Orthorhombic As2Te5 from first principles

This crystal was derived from As2S5 (Fdd2) by replacing S by Te.

PBEsol: plane-wave DFT (our DFT code), gave the structure
HSE06: hybrid DFT (our DFT code), at the PBEsol geometry
PET-MAD-S 1.6: machine-learned potential, relaxed for itself

Computing times, on virtual CPUs of a shared AMD EPYC server
Method | k-points | One run
PBEsol (our DFT code) | 4×4×4 | 2.8 min on 1 CPU
r2SCAN (our DFT code) | 4×4×4 | 67 s on 2 CPUs
SCAN+rVV10 (VASP) | 4×4×4 | not given
r2SCAN0 (our DFT code) | 2×2×2 | 87 s on 2 CPUs
HSE06 (our DFT code) | 3×3×3 | 1.9 min on 4 CPUs
PET-MAD-S 1.6 | n/a | under 1 s on 1 CPU
One run is the wall time to compute the 14-atom cell from scratch, at fixed geometry with those k-points, plus any analysis of its bands, orbitals and charges, which differs between methods. Semilocal runs correct the energies, forces and stresses of HSE06 (our DFT code) for a coarse k-mesh, and a single run's time leaves them out.

Spin-orbit coupling is left out of the properties listed below, though the crystal holds Te. The HSE06 k-mesh is coarse, which can put its gap about 0.05 eV off.

The crystal is orthorhombic (Fdd2). Its primitive cell in fractional coordinates:
a, b, c = 6.787, 6.787, 13.241 Å; α, β, γ = 97.82°, 82.18°, 62.02°
Te 0.7346 0.2654 0
Te 0.9846 0.5154 0.5
Te 0.7389 0.3283 0.3076
Te 0.9793 0.9535 0.6924
Te 0.9217 0.5111 0.8076
Te 0.2965 0.2707 0.1924
Te 0.219 0.596 0.9048
Te 0.3089 0.8762 0.0952
Te 0.654 0.031 0.4048
Te 0.3738 0.9411 0.5952
As 0.8598 0.0092 0.1365
As 0.1273 0.0037 0.8635
As 0.2408 0.3902 0.6365
As 0.2463 0.1227 0.3635

At 0 K, PBEsol finds a vibration that is very soft or unstable. In PBEsol it is unstable against its elements.

Property | PBEsol | HSE06 | PET-MAD-S 1.6
Band gap (eV) | 0.21 | 0.84 | n/a
Formation energy (eV/atom) | 0.145 | n/a | 0.071
Volume per atom (Å³) | 37.11 | n/a | 42.73
Harmonic-mean electron mass (m_e) | n/a | 0.340 | n/a

r2SCAN0 typically makes a semiconductor's gap 0.7 eV too wide. The hybrid r2SCAN0 in our DFT code disagrees on the band gap, giving 1.61 eV. r2SCAN in our DFT code disagrees on the band gap, giving 1.19 eV.